Crystal record: La2NiAgZn (P21/m)

The starting structure is a calculated one from the Alexandria database (agm005002086).

r2SCAN: meta-GGA DFT (our DFT code), gave the structure
PBEsol: plane-wave DFT (our DFT code), relaxed for itself
PET-OMat-S: machine-learned potential, relaxed for itself
HISS: hybrid DFT (our DFT code), relaxed for itself

Computing times, on virtual CPUs of a shared AMD EPYC server
Method | k-points | One run
r2SCAN (our DFT code) | 5×7×5 | 58 s on 2 CPUs
r2SCAN (VASP) | 5×7×5 | not given
PBEsol (our DFT code) | 5×7×5 | 63 s on 1 CPU
r2SCAN+rVV10 (our DFT code) | 5×7×5 | 70 s on 1 CPU
HISS (our DFT code) | 5×7×5 | 60 s on 8 CPUs
HSE06 (our DFT code) | 5×7×5 | 66 s on 8 CPUs
PET-OMat-S | n/a | under 1 s on 1 CPU
One run is the wall time to compute the 10-atom cell from scratch, at fixed geometry with those k-points, plus any analysis of its bands, orbitals and charges, which differs between methods.

The properties listed below are for a state with no moment on Ni. HISS tends to make a metal's bands too wide and its moments too large, so a GGA is often nearer to measurement. HISS is a doubly range-separated hybrid on PBE, with exact exchange only at middle range. The density of states is a broadened average over interpolated bands, and can be 20% or more from the value at the Fermi level itself. The k-mesh alone can make changes of about 3% in the density of states, so its trend here is hardly resolved.

{"space_group": "P21/m (No. 11)", "abc_angstrom": [7.376, 4.548, 7.592], "angles": [90, 112.37, 90], "sites": [["Ni", "2e", 0.0921, 0.25, 0.0716], ["Zn", "2e", 0.4327, 0.25, 0.3122], ["Ag", "2e", 0.3481, 0.25, 0.6487], ["La", "2e", 0.1349, 0.75, 0.347], ["La", "2e", 0.7165, 0.25, 0.044]]}

Method | Formation energy (eV/atom) | Bulk modulus (GPa) | Density of states within 0.4 eV of E_F (states/eV per atom) | Shear modulus (GPa)
r2SCAN | −0.325 | n/a | 0.74 | n/a
PBEsol | −0.310 | 59 | 0.79 | 15
PET-OMat-S | −0.346 | 45 | n/a | 14
HISS | n/a | n/a | 0.59 | n/a

At 0 K, PBEsol finds no imaginary vibration at the zone centre.